Relaxed structures: InGa4P2As3

In InGa4P2As3, every P atom was replaced by N or Sb. Each began in the structure of InGa4P2As3, and the atoms and the lattice relaxed within its symmetry.

InGa4P2As3 (R3m), relaxed in r2SCAN:
{"group": "R3m", "cell": {"a": 4.009, "c": 49.194}, "sites": [["As", "3a", 0, 0, 0.2524], ["As", "3a", 0, 0, 0.4484], ["As", "3a", 0, 0, 0.6522], ["Ga", "3a", 0, 0, 0.0023], ["Ga", "3a", 0, 0, 0.3985], ["Ga", "3a", 0, 0, 0.6024], ["Ga", "3a", 0, 0, 0.7984], ["In", "3a", 0, 0, 0.1988], ["P", "3a", 0, 0, 0.0503], ["P", "3a", 0, 0, 0.8462]]}

InGa4N2As3 (R3m), relaxed in r2SCAN:
{"group": "R3m", "cell": {"a": 3.76, "c": 46.223}, "sites": [["As", "3a", 0, 0, 0.3451], ["As", "3a", 0, 0, 0.5514], ["As", "3a", 0, 0, 0.7514], ["Ga", "3a", 0, 0, 0.1974], ["Ga", "3a", 0, 0, 0.3975], ["Ga", "3a", 0, 0, 0.6041], ["Ga", "3a", 0, 0, 0.9906], ["In", "3a", 0, 0, 0.8086], ["N", "3a", 0, 0, 0.1554], ["N", "3a", 0, 0, 0.9486]]}

InGa4N2As3 (R3m), relaxed in PBEsol:
{"group": "R3m", "cell": {"a": 3.747, "c": 46.31}, "sites": [["As", "3a", 0, 0, 0.2484], ["As", "3a", 0, 0, 0.4485], ["As", "3a", 0, 0, 0.6548], ["Ga", "3a", 0, 0, 0.0097], ["Ga", "3a", 0, 0, 0.3956], ["Ga", "3a", 0, 0, 0.6026], ["Ga", "3a", 0, 0, 0.8028], ["In", "3a", 0, 0, 0.1913], ["N", "3a", 0, 0, 0.0516], ["N", "3a", 0, 0, 0.8448]]}

InGa4Sb2As3 (R3m), relaxed in r2SCAN:
{"group": "R3m", "cell": {"a": 4.199, "c": 51.786}, "sites": [["As", "3a", 0, 0, 0.2549], ["As", "3a", 0, 0, 0.4481], ["As", "3a", 0, 0, 0.6502], ["Ga", "3a", 0, 0, 0.4006], ["Ga", "3a", 0, 0, 0.6026], ["Ga", "3a", 0, 0, 0.7956], ["Ga", "3a", 0, 0, 0.9978], ["In", "3a", 0, 0, 0.2043], ["Sb", "3a", 0, 0, 0.0491], ["Sb", "3a", 0, 0, 0.8468]]}

InGa4Sb2As3 (R3m), relaxed in PBEsol:
{"group": "R3m", "cell": {"a": 4.186, "c": 51.633}, "sites": [["As", "3a", 0, 0, 0.3498], ["As", "3a", 0, 0, 0.5519], ["As", "3a", 0, 0, 0.745], ["Ga", "3a", 0, 0, 0.0023], ["Ga", "3a", 0, 0, 0.2045], ["Ga", "3a", 0, 0, 0.3974], ["Ga", "3a", 0, 0, 0.5994], ["In", "3a", 0, 0, 0.7956], ["Sb", "3a", 0, 0, 0.1532], ["Sb", "3a", 0, 0, 0.951]]}
